Computed properties of Ca2Mg2SiGe (Imma)

This crystal was derived from CaMgGe (P4/nmm) by replacing 50% of the Ge by Si in an ordered pattern.

Structure relaxed by HSE06 in the program VASP. Also run on that structure: mBJ (VASP). Relaxed separately: r2SCAN (VASP) and the machine-learned potential SevenNet-0.

Computing times, on virtual CPUs of a shared Intel Xeon server
Method | k-points | One run
HSE06 (VASP) | 3×3×3 | 9.5 min on 16 CPUs
r2SCAN (VASP) | 6×6×6 | 5.4 min on 6 CPUs
mBJ (VASP) | 6×6×6 | 17 min on 2 CPUs
MS0 (VASP) | 6×6×6 | 6.2 min on 4 CPUs
revPBE0 (VASP) | 3×3×3 | 2.1 min on 16 CPUs
G0W0@HSE06 (VASP) | 2×2×2 | 19 min on 16 CPUs
evGW0@r2SCAN (VASP) | 2×2×2 | 15 min on 16 CPUs
SevenNet-0 | n/a | under 1 s on 1 CPU
One run is the wall time to compute the 12-atom cell from scratch, at fixed geometry with those k-points, plus any analysis of its bands, orbitals and charges, which differs between methods. Semilocal runs correct the energies, forces and stresses of HSE06 (VASP) for a coarse k-mesh, and a single run's time leaves them out.

The HSE06 k-mesh is coarse, which can put its gap about 0.05 eV off.

data_Ca2Mg2SiGe
_symmetry_space_group_name_H-M 'Imma'
_symmetry_Int_Tables_number 74
_cell_length_a 6.214
_cell_length_b 6.214
_cell_length_c 14.652
_cell_angle_alpha 90
_cell_angle_beta 90
_cell_angle_gamma 90
loop_
_atom_site_label
_atom_site_fract_x
_atom_site_fract_y
_atom_site_fract_z
Mg1 0.25 0.0011 0.25
Ca1 0 0.25 0.4224
Ca2 0 0.75 0.0769
Ge1 0 0.25 0.6333
Si1 0 0.25 0.1352

At 0 K, SevenNet-0 finds no imaginary vibration in a supercell of 48 atoms.

Property | HSE06 | r2SCAN | SevenNet-0 | mBJ
Band gap (eV) | 0.50 | 0.29 | n/a | 0.27
Formation energy (eV/atom) | −0.514 | −0.557 | −0.500 | n/a
Volume per atom (Å³) | 23.57 | 23.43 | 23.60 | n/a
Bulk modulus (GPa) | n/a | n/a | 50 | n/a

In HSE06 the valence edge is mainly Ge p and Si p. revPBE0 typically makes a semiconductor's gap 0.6 eV too wide. The hybrid revPBE0 in the program VASP disagrees on the band gap, giving 1.17 eV. Local-orbital LDA in the program SIESTA disagrees on the band gap, giving 0.00 eV.